Tetragonal PbGe2 from first principles

PbGe2 was derived from SnGe2 (I41/amd; itself made from Ge by substitution) by replacing Sn by Pb.

Structure relaxed by r2SCAN in a DFT program. Relaxed separately: PBEsol and the machine-learned potential PET-MAD-S 1.6.

Computing times, on virtual CPUs of a shared AMD EPYC server
Method | k-points | One run
r2SCAN | 9×9×9 | 89 s on 1 CPU
PBEsol | 9×9×9 | 46 s on 1 CPU
r2SCAN+SOC | 9×9×9 | 1.8 min on 2 CPUs
HSE06 | 7×7×7 | 1.9 min on 8 CPUs
PET-MAD-S 1.6 | n/a | under 1 s on 1 CPU
One run is the wall time to compute the 6-atom cell from scratch, at fixed geometry with those k-points, plus any analysis of its bands, orbitals and charges, which differs between methods.

For the thermal conductivity, force constants were fitted to randomly displaced supercells, with k-meshes of their own, for the phonons' Boltzmann equation with three-phonon, four-phonon and isotope scattering. The crystal is perfect, ordered and at its 0 K volume, and conduction and scattering by electrons are left out. With r2SCAN or PBEsol, half of about 90 measured crystals came within a fifth and nine in ten within a factor of 2, not counting the softest and most anharmonic, for which no value is given. Where a gap was too narrow for Born charges, long-range dipole forces are left out, which in tests changed a value by up to about 10%. A random alloy can conduct several times less than an ordered one, and tens of times less if its masses differ widely. A learned potential lacks long-range dipole forces, and is typically 10 to 25% from DFT.

{"space_group": "I41/amd (No. 141, origin choice 1)", "abc_angstrom": [4.298, 4.298, 18.672], "angles": [90, 90, 90], "sites": [["Ge", "8e", 0, 0, 0.1608], ["Pb", "4b", 0, 0, 0.5]]}

Property | r2SCAN | PBEsol | PET-MAD-S 1.6
Formation energy (eV/atom) | 0.201 | 0.232 | 0.179
Volume per atom (Å³) | 28.75 | 28.55 | 29.00
Mean lattice thermal conductivity at 300 K (W/(m K)) | 11.7 | 8.0 | 11.5
Bulk modulus (GPa) | n/a | 47 | 51

It has no band gap in r2SCAN, and the states at the Fermi level are mainly Ge p and Pb p. It has none in HSE06 either.

At 0 K, r2SCAN finds no imaginary vibration at the zone centre. In r2SCAN it is unstable against its elements.